LiMn3O4 (C2/m)

The starting structure is Materials Project mp-34650.

Method
VASP relaxed the atoms and the lattice in PBE+U, with PBE PAW potentials (Li_sv, O, Mn_pv), a 520 eV cutoff, Gaussian smearing of 0.05 eV, U = 3.9 eV on Mn d and 5×5×4 k-points along the computed cell's own vectors. r2SCAN was run once at that geometry, with no U, from the same starting spins. The spins are collinear and spin–orbit coupling is left out, so no moment has an orbital part. An atom's moment is the part within a sphere round it, so the atoms' moments needn't add up to the cell's. In a test, such moments on V to Ni lay typically 0.2 to 0.4 μB from measured ordered moments. In a test, a search of spin orders like the one below ended with antiparallel spins for three in four known antiferromagnets, and with parallel ones for seven in eight ferromagnets.

Computing times, on virtual CPUs of a shared server
Method | k-points | Work | Runs | Total CPU time
PBE+U (VASP) | 5×5×4 | 1 cell of 16 atoms, relaxed | 9 | 2.2 h
r2SCAN (VASP) | 5×5×4 | 1 cell of 16 atoms, fixed geometry | 1 | 28 min
A total includes any relaxation, mostly from another method's geometry, and further runs for band edges, spin states, other properties or references, whose cells and meshes can differ.

In a metal, r2SCAN tends to overstate moments. The PBE+U formation energy is against the pure elements, each relaxed by the same method but with no U on Mn. It includes the fitted corrections of Wang et al. (2021) that the Materials Project uses: −0.687 eV for each O and −1.668 eV for each Mn. In a test on known compounds, such values lay typically 0.05 eV per atom from measured enthalpies, and over 0.18 in one case of ten. It doesn't show whether the crystal is stable against other compounds.

Results
Net spin moment of the 16-atom cell: PBE+U gives 10.00 μB, r2SCAN gives 10.00 μB
Formation energy: PBE+U gives −2.054 eV/atom
Volume: PBE+U gives 10.50 Å³ per atom

In PBE+U the state given has antiparallel spins that don't cancel, and no gap or one of under 0.1 eV. Its spins started with sizes of 5 μB on Mn. The crystal was first relaxed from a start with parallel spins, and two other patterns of signs were then tried at that geometry. The lower lay 38 meV per atom of Mn below the first state, so it was relaxed in its turn and is the one given. The first had parallel spins, with a net moment of 28.00 μB for this cell. An order that wasn't tried may lie lower. The relaxation kept the symmetry of the atoms and their starting spins. Any distortions of under 0.02 Å were then averaged out.

Structure
The crystal is monoclinic (C2/m). Its 16-atom cell in POSCAR format:
LiMn3O4
1.0
3.1506 -4.214 -0.003
3.1506 4.214 -0.003
-0.3453 0 6.3244
Li O Mn
2 8 6
Direct
0 0 0.5
0 0 0
0.7264 0.7264 0.7304
0.7541 0.7541 0.2524
0.2736 0.2736 0.2696
0.2459 0.2459 0.7476
0.7361 0.2639 0.5
0.7581 0.2419 0
0.2639 0.7361 0.5
0.2419 0.7581 0
0.5 0.5 0
0.5 0.5 0.5
0.493 0.9986 0.7535
0.507 0.0014 0.2465
0.0014 0.507 0.2465
0.9986 0.493 0.7535

Spin moments in μB, in the same order of atoms:
PBE+U: 0.00 0.00 0.00 −0.07 0.00 −0.07 0.07 0.04 0.07 0.04 −4.56 −3.86 4.48 4.48 4.48 4.48
r2SCAN: 0.00 0.00 0.00 −0.06 0.00 −0.06 0.11 0.09 0.11 0.09 −4.45 −3.73 4.37 4.37 4.37 4.37